Computed properties of LaIrSiP (P4/nmm)

LaIrSiP was derived from LaIrSiN (P4/nmm) by replacing N by P.

The geometry is from r2SCAN (our DFT code, 500 eV cutoff) under symmetry constraints. Values from the hybrid HSE06 (our DFT code) and PBEsol (our DFT code) follow a separate relaxation.

Computing times, on virtual CPUs of a shared Intel Xeon server
Method | k-points | One run
r2SCAN (our DFT code) | 9×9×5 | 99 s on 1 CPU
PBEsol (our DFT code) | 9×9×5 | 62 s on 1 CPU
LAK (VASP) | 9×9×5 | not given
OFR2 (VASP) | 9×9×5 | not given
HSEsol (our DFT code) | 7×7×4 | 80 s on 4 CPUs
HSE06 (our DFT code) | 7×7×4 | 78 s on 4 CPUs
One run is the wall time to compute the 8-atom cell from scratch, at fixed geometry with those k-points, plus any analysis of its bands, orbitals and charges, which differs between methods.

The formation energy's elemental references include orthorhombic P. The resistivity is only the part that phonons cause in a perfect, ordered crystal, by the Boltzmann equation with harmonic phonons and no thermal expansion. In tests, half of 74 compounds measured 1.1 to 2 times r2SCAN's value, or 1.2 to 2.1 times PBEsol's, in part from their defects. A quarter measured more, carbides often several times as much, and a few about a third less than was computed. Spin-orbit coupling is left out, and can matter with Ir: in tests with Ta, W, Re, Ir and Pt, leaving it out put the resistivity 4 to 36% low. The mean over directions is the inverse of the mean conductivity, and is near a polycrystal's value. HSE06 tends to make a metal's bands too wide and its moments too large, so a GGA is often nearer to measurement.

The crystal is tetragonal (P4/nmm). Its primitive cell in extended XYZ format, in Å:
8
Lattice="4.1488 0 0 0 4.1488 0 0 0 9.31" pbc="T T T"
P 2.074 0 5.884
P 0 2.074 3.426
Si 2.074 0 8.118
Si 0 2.074 1.191
La 2.074 0 2.827
La 0 2.074 6.483
Ir 0 0 0
Ir 2.074 2.074 0

Property | r2SCAN | HSE06 | PBEsol
Formation energy (eV/atom) | −1.310 | −1.339 | −1.185
Volume per atom (Å³) | 20.03 | 19.78 | 19.40
Resistivity from phonons at 300 K (mean over directions), in μΩ cm | 42.7 | n/a | 35.9
Bulk modulus (GPa) | n/a | n/a | 119

It has no band gap in r2SCAN. It has none in HSEsol or HSE06 either.

At 0 K, r2SCAN finds no imaginary vibration in a supercell of 144 atoms.